Relaxed structures: WMoS2Te2

In a sheet of WMoS2Te2, one S atom in 12 (next to 1 Mo and 2 W) was replaced by Cl, As or Se. All runs used one cell of 36 atoms, in which the atoms and the in-plane lattice relaxed.

A sheet of WMoS2Te2, relaxed in r2SCAN:
36
Lattice="10.0983 5.8326 0 -10.0983 5.8326 0 0 0 16.4197" pbc="T T F"
S -6.732 3.895 6.527
S -3.366 3.895 6.527
S 0 3.895 6.527
S 3.366 3.895 6.527
S 6.732 3.895 6.527
S -8.415 6.797 6.526
S -5.049 6.797 6.526
S -1.683 6.797 6.526
S 1.683 6.797 6.526
S 5.049 6.797 6.526
S 8.415 6.797 6.526
S 0 9.727 6.527
Mo 0 1.933 8.004
W -8.415 4.871 7.981
W -5.049 4.871 7.981
W -1.683 4.871 7.981
W 1.683 4.871 7.981
W 5.049 4.871 7.981
W 8.415 4.871 7.981
Mo -6.732 7.766 8.004
Mo -3.366 7.766 8.004
Mo 0 7.766 8.004
Mo 3.366 7.766 8.004
Mo 6.732 7.766 8.004
Te -1.683 0.972 9.886
Te 1.683 0.972 9.886
Te -3.366 3.887 9.873
Te 0 3.887 9.873
Te 3.366 3.887 9.873
Te -5.049 6.805 9.886
Te -1.683 6.805 9.886
Te 1.683 6.805 9.886
Te 5.049 6.805 9.886
Te -3.366 9.719 9.873
Te 0 9.719 9.873
Te 3.366 9.719 9.873

Cl substituting for S (next to 1 Mo and 2 W) in a sheet of WMoS2Te2, 1 in 12, relaxed in r2SCAN:
36
Lattice="10.1473 5.8587 0 -10.1473 5.8587 0 0 0 16.4197" pbc="T T F"
Cl 0 9.795 6.44
S -1.701 0.986 6.539
S 1.701 0.986 6.539
S -6.74 3.913 6.527
S -3.384 3.911 6.549
S 0 3.906 6.543
S 3.384 3.911 6.549
S 6.74 3.913 6.527
S -1.707 6.804 6.541
S 1.707 6.804 6.541
S -5.066 6.827 6.555
S 5.066 6.827 6.555
Mo 0 1.944 8.009
W -8.379 4.919 7.976
W -5.08 4.878 7.991
W -1.687 4.878 7.987
W 1.687 4.878 7.987
W 5.08 4.878 7.991
W 8.379 4.919 7.976
Mo 0 7.741 7.978
Mo -6.766 7.805 8.008
Mo -3.374 7.825 8.009
Mo 3.374 7.825 8.009
Mo 6.766 7.805 8.008
Te 0 9.764 9.772
Te -6.762 3.909 9.887
Te -3.382 3.903 9.878
Te 0 3.899 9.878
Te 3.382 3.903 9.878
Te 6.762 3.909 9.887
Te -8.45 6.834 9.884
Te -5.068 6.836 9.879
Te -1.682 6.833 9.876
Te 1.682 6.833 9.876
Te 5.068 6.836 9.879
Te 8.45 6.834 9.884

Cl substituting for S (next to 1 Mo and 2 W) in a sheet of WMoS2Te2, 1 in 12, relaxed in PBEsol:
36
Lattice="9.9686 5.7559 0 -9.9686 5.7559 0 0 0 16.4197" pbc="T T F"
S -1.665 0.971 6.522
S 1.665 0.971 6.522
S -6.626 3.84 6.501
S -3.323 3.838 6.531
S 0 3.832 6.519
S 3.323 3.838 6.531
S 6.626 3.84 6.501
S -4.973 6.712 6.542
S -1.678 6.69 6.526
S 1.678 6.69 6.526
S 4.973 6.712 6.542
Cl 0 9.622 6.464
Mo 0 1.923 8.004
W -8.232 4.824 7.975
W -5 4.783 7.986
W -1.649 4.785 7.983
W 1.649 4.785 7.983
W 5 4.783 7.986
W 8.232 4.824 7.975
Mo 0 7.618 7.978
Mo -6.651 7.667 8.001
Mo -3.311 7.703 8
Mo 3.311 7.703 8
Mo 6.651 7.667 8.001
Te 0 9.597 9.811
Te -6.644 3.841 9.914
Te -3.322 3.829 9.891
Te 0 3.835 9.913
Te 3.322 3.829 9.891
Te 6.644 3.841 9.914
Te -8.301 6.716 9.9
Te -4.982 6.714 9.891
Te -1.648 6.714 9.888
Te 1.648 6.714 9.888
Te 4.982 6.714 9.891
Te 8.301 6.716 9.9

As substituting for S (next to 1 Mo and 2 W) in a sheet of WMoS2Te2, 1 in 12, spin-polarized, relaxed in r2SCAN:
36
Lattice="10.1486 5.8592 0 -10.1486 5.8592 0 0 0 16.4197" pbc="T T F"
As 0 9.765 6.416
S -1.702 1.009 6.535
S 1.702 1.009 6.535
S -6.723 3.903 6.537
S -3.383 3.912 6.547
S 0 3.929 6.549
S 3.383 3.912 6.547
S 6.723 3.903 6.537
S -5.088 6.82 6.548
S -1.722 6.8 6.536
S 1.722 6.8 6.536
S 5.088 6.82 6.548
W -8.406 4.919 7.948
W 8.406 4.919 7.948
Mo -3.382 1.956 8.02
Mo 0 1.962 8.005
Mo 3.382 1.956 8.02
W -5.061 4.886 7.998
W -1.703 4.886 7.997
W 1.703 4.886 7.997
W 5.061 4.886 7.998
Mo 0 7.748 7.97
Mo -3.4 7.793 8.004
Mo 3.4 7.793 8.004
Te 0 9.765 9.769
Te -1.688 0.98 9.885
Te 1.688 0.98 9.885
Te -3.382 3.904 9.895
Te 0 3.907 9.882
Te 3.382 3.904 9.895
Te -5.076 6.835 9.895
Te -1.697 6.838 9.884
Te 1.697 6.838 9.884
Te 5.076 6.835 9.895
Te -3.387 9.758 9.873
Te 3.387 9.758 9.873

As substituting for S (next to 1 Mo and 2 W) in a sheet of WMoS2Te2, 1 in 12, spin-polarized, relaxed in PBEsol:
36
Lattice="9.9957 5.7699 0 -9.9957 5.7699 0 0 0 16.4197" pbc="T T F"
As 0 9.612 6.391
S -1.675 0.997 6.529
S 1.675 0.997 6.529
S -6.623 3.838 6.528
S -3.331 3.847 6.536
S 3.331 3.847 6.536
S 6.623 3.838 6.528
S 0 3.865 6.538
S -5.012 6.72 6.54
S -1.695 6.703 6.529
S 1.695 6.703 6.529
S 5.012 6.72 6.54
W -8.282 4.84 7.948
W 8.282 4.84 7.948
Mo -3.332 1.928 8.015
Mo 0 1.933 8
Mo 3.332 1.928 8.015
W -4.985 4.81 7.995
W -1.677 4.809 7.995
W 1.677 4.809 7.995
W 4.985 4.81 7.995
Mo 0 7.635 7.969
Mo -3.348 7.677 8.001
Mo 3.348 7.677 8.001
Te 0 9.614 9.789
Te -1.663 0.966 9.894
Te 1.663 0.966 9.894
Te -3.331 3.843 9.908
Te 0 3.843 9.896
Te 3.331 3.843 9.908
Te -4.998 6.734 9.905
Te -1.669 6.736 9.895
Te 1.669 6.736 9.895
Te 4.998 6.734 9.905
Te -3.335 9.609 9.887
Te 3.335 9.609 9.887

Se substituting for S (next to 1 Mo and 2 W) in a sheet of WMoS2Te2, 1 in 12, relaxed in r2SCAN:
36
Lattice="10.1159 5.8425 0 -10.1159 5.8425 0 0 0 16.4197" pbc="T T F"
Se 0 9.74 6.356
S -1.695 0.989 6.53
S 1.695 0.989 6.53
S -6.72 3.898 6.531
S -3.372 3.901 6.541
S 0 3.904 6.541
S 3.372 3.901 6.541
S 6.72 3.898 6.531
S -5.06 6.807 6.541
S -1.7 6.79 6.53
S 1.7 6.79 6.53
S 5.06 6.807 6.541
Mo 0 1.941 8.011
W -8.396 4.898 7.969
W -5.053 4.877 7.994
W -1.69 4.876 7.994
W 1.69 4.876 7.994
W 5.053 4.877 7.994
W 8.396 4.898 7.969
Mo 0 7.743 7.989
Mo -6.744 7.784 8.017
Mo -3.376 7.778 8.011
Mo 3.376 7.778 8.011
Mo 6.744 7.784 8.017
Te 0 9.737 9.807
Te -1.686 0.973 9.891
Te 1.686 0.973 9.891
Te -3.372 3.893 9.888
Te 0 3.891 9.883
Te 3.372 3.893 9.888
Te -5.056 6.817 9.896
Te -1.685 6.817 9.89
Te 1.685 6.817 9.89
Te 5.056 6.817 9.896
Te -3.372 9.736 9.878
Te 3.372 9.736 9.878

Se substituting for S (next to 1 Mo and 2 W) in a sheet of WMoS2Te2, 1 in 12, relaxed in PBEsol:
36
Lattice="9.9654 5.7545 0 -9.9654 5.7545 0 0 0 16.4197" pbc="T T F"
Se 0 9.588 6.345
S -1.669 0.978 6.524
S 1.669 0.978 6.524
S -6.622 3.834 6.521
S -3.322 3.837 6.53
S 0 3.841 6.53
S 3.322 3.837 6.53
S 6.622 3.834 6.521
S -4.986 6.709 6.533
S -1.675 6.695 6.524
S 1.675 6.695 6.524
S 4.986 6.709 6.533
Mo 0 1.914 8.007
W -8.274 4.82 7.969
W -4.979 4.801 7.992
W -1.664 4.8 7.992
W 1.664 4.8 7.992
W 4.979 4.801 7.992
W 8.274 4.82 7.969
Mo 0 7.632 7.988
Mo -6.643 7.669 8.013
Mo -3.325 7.663 8.007
Mo 3.325 7.663 8.007
Mo 6.643 7.669 8.013
Te 0 9.588 9.828
Te -1.66 0.96 9.9
Te 1.66 0.96 9.9
Te -3.322 3.833 9.9
Te 0 3.831 9.896
Te 3.322 3.833 9.9
Te -4.981 6.716 9.905
Te -1.66 6.717 9.899
Te 1.66 6.717 9.899
Te 4.981 6.716 9.905
Te -3.321 9.587 9.891
Te 3.321 9.587 9.891
